Computed properties of BaSrZr2S6 (P-6m2)

BaSrZr2S6 was derived from BaSrTi2S6 (P-6m2; itself made from BaTiS3 by substitution) by replacing Ti by V, then replacing V by Zr.

PBE: plane-wave DFT (VASP), gave the structure
MACE-MPA-0: machine-learned potential, relaxed for itself

Computing times, on virtual CPUs of a shared server
Method | k-points | One run
PBE (VASP) | 6×6×6 | 2.4 min on 2 CPUs
HSE06 (VASP) | 3×3×3 | 5.4 min on 8 CPUs
MACE-MPA-0 | n/a | under 1 s on 1 CPU
One run is the wall time to compute the 10-atom cell from scratch, at fixed geometry with those k-points, plus any analysis of its bands, orbitals and charges, which differs between methods.

A machine-learned potential finds that this structure, once disturbed, distorts and gains at least 69 meV per atom. The formation energy's elemental references include the S8 molecule.

Hexagonal, P-6m2 (No. 187), with a = 6.847 Å, c = 6.242 Å
S 3k (0.0089, 0.5044, 1/2), 3j (0.3241, 0.1621, 0)
Zr 2i (2/3, 1/3, 0.250)
Sr 1b (0, 0, 1/2)
Ba 1c (1/3, 2/3, 0)

Property | Method and value
Formation energy (eV/atom) | PBE gives −1.704, MACE-MPA-0 gives −1.690
Volume per atom (Å³) | PBE gives 25.35, MACE-MPA-0 gives 25.88
Highest TO phonon at Γ (cm⁻¹) | PBE gives 365, MACE-MPA-0 gives 357

It has no band gap in PBE.

At 0 K, PBE finds it unstable, with imaginary vibration at the zone centre (down to 105i cm⁻¹).